Relaxed structures: NbV2P

Biaxial strain was applied to NbV2P in the (001) plane. Positive strain is tensile. Indices refer to the conventional cell of the ordered crystal (Cmcm). The atoms and the rest of the lattice relaxed, so that the only stress is the imposed one.

NbV2P (Cmcm), relaxed in PBEsol (GPAW):
{"group": "Cmcm", "cell": {"a": 3.284, "b": 9.164, "c": 7.318}, "sites": [["Nb", "4c", 0, 0.0442, 0.25], ["P", "4c", 0, 0.2418, 0.75], ["V", "8f", 0, 0.3524, 0.052]]}

NbV2P (Cmcm), -1% biaxial strain in the (001) plane, relaxed in r2SCAN (VASP):
{"group": "Cmcm", "cell": {"a": 3.268, "b": 9.133, "c": 7.413}, "sites": [["Nb", "4c", 0, 0.0437, 0.75], ["P", "4c", 0, 0.2414, 0.25], ["V", "8f", 0, 0.3514, 0.5515]]}

NbV2P (Cmcm), -1% biaxial strain in the (001) plane, relaxed in PBEsol (GPAW):
{"group": "Cmcm", "cell": {"a": 3.251, "b": 9.072, "c": 7.381}, "sites": [["Nb", "4c", 0, 0.0448, 0.25], ["P", "4c", 0, 0.241, 0.75], ["V", "8f", 0, 0.3527, 0.0512]]}

NbV2P (Cmcm), -2% biaxial strain in the (001) plane, relaxed in r2SCAN (VASP):
{"group": "Cmcm", "cell": {"a": 3.235, "b": 9.041, "c": 7.476}, "sites": [["Nb", "4c", 0, 0.0446, 0.75], ["P", "4c", 0, 0.2405, 0.25], ["V", "8f", 0, 0.3519, 0.5507]]}

NbV2P (Cmcm), -2% biaxial strain in the (001) plane, relaxed in PBEsol (GPAW):
{"group": "Cmcm", "cell": {"a": 3.218, "b": 8.98, "c": 7.445}, "sites": [["Nb", "4c", 0, 0.0456, 0.25], ["P", "4c", 0, 0.2402, 0.75], ["V", "8f", 0, 0.3532, 0.0504]]}

NbV2P (Cmcm), -3% biaxial strain in the (001) plane, relaxed in r2SCAN (VASP):
{"group": "Cmcm", "cell": {"a": 3.202, "b": 8.948, "c": 7.541}, "sites": [["Nb", "4c", 0, 0.0455, 0.75], ["P", "4c", 0, 0.2396, 0.25], ["V", "8f", 0, 0.3524, 0.55]]}

NbV2P (Cmcm), -3% biaxial strain in the (001) plane, relaxed in PBEsol (GPAW):
{"group": "Cmcm", "cell": {"a": 3.185, "b": 8.889, "c": 7.512}, "sites": [["Nb", "4c", 0, 0.0464, 0.25], ["P", "4c", 0, 0.2392, 0.75], ["V", "8f", 0, 0.3537, 0.0496]]}

NbV2P (Cmcm), -3% biaxial strain in the (001) plane, other dimensions held, relaxed in r2SCAN (VASP):
{"group": "Cmcm", "cell": {"a": 3.202, "b": 8.948, "c": 7.353}, "sites": [["Nb", "4c", 0, 0.0445, 0.75], ["P", "4c", 0, 0.2407, 0.25], ["V", "8f", 0, 0.3527, 0.5507]]}

NbV2P (Cmcm), -3% biaxial strain in the (001) plane, other dimensions held, relaxed in PBEsol (GPAW):
{"group": "Cmcm", "cell": {"a": 3.185, "b": 8.889, "c": 7.318}, "sites": [["Nb", "4c", 0, 0.0454, 0.25], ["P", "4c", 0, 0.2403, 0.75], ["V", "8f", 0, 0.354, 0.0504]]}
